Relaxed structures: In4As3Sb

The amount of Cd in In4As3Sb was varied, by putting it in place of one In atom (site 1 of 4) in cells of 32 and 8 atoms. In each cell the atoms and the lattice relaxed.

In4As3Sb (R3m), relaxed in PBEsol (VASP):
{"group": "R3m", "cell": {"a": 4.383, "c": 42.993}, "sites": [["As", "3a", 0, 0, 0.2475], ["As", "3a", 0, 0, 0.4999], ["As", "3a", 0, 0, 0.7523], ["In", "3a", 0, 0, 0.0661], ["In", "3a", 0, 0, 0.3086], ["In", "3a", 0, 0, 0.5614], ["In", "3a", 0, 0, 0.8138], ["Sb", "3a", 0, 0, 0.0005]]}

Cd substituting for In (site 1 of 4) in In4As3Sb (R3m), 6.25% Cd, spin-polarized, relaxed in PBEsol (VASP):
{"group": "R3m", "cell": {"a": 8.714, "c": 43.296}, "sites": [["As", "3a", 0, 0, 0.2537], ["As", "3a", 0, 0, 0.7475], ["As", "3a", 0, 0, 0.9997], ["As", "9b", 0.0002, 0.5001, 0.7473], ["As", "9b", 0.0005, 0.5003, 0.2521], ["As", "9b", 0.1673, 0.3347, 0.3334], ["Cd", "3a", 0, 0, 0.1946], ["In", "3a", 0, 0, 0.4337], ["In", "3a", 0, 0, 0.6866], ["In", "3a", 0, 0, 0.9386], ["In", "9b", 0.0006, 0.5003, 0.4338], ["In", "9b", 0.0008, 0.5004, 0.9391], ["In", "9b", 0.1667, 0.3335, 0.0195], ["In", "9b", 0.1686, 0.3373, 0.5247], ["Sb", "3a", 0, 0, 0.4991], ["Sb", "9b", 0.1711, 0.3421, 0.8322]]}

Cd substituting for In (site 1 of 4) in In4As3Sb (R3m), 25% Cd, spin-polarized, relaxed in PBEsol (VASP):
8
Lattice="-4.299 0 0 2.1495 -3.723 0 2.1495 1.241 14.6468" pbc="T T T"
Cd 0 -2.482 1.209
As 0 -2.482 3.787
In -2.149 -1.241 4.664
As -2.149 -1.241 7.316
In 0 0 8.185
As 0 0 10.831
In 0 -2.482 11.725
Sb 0 -2.482 14.533
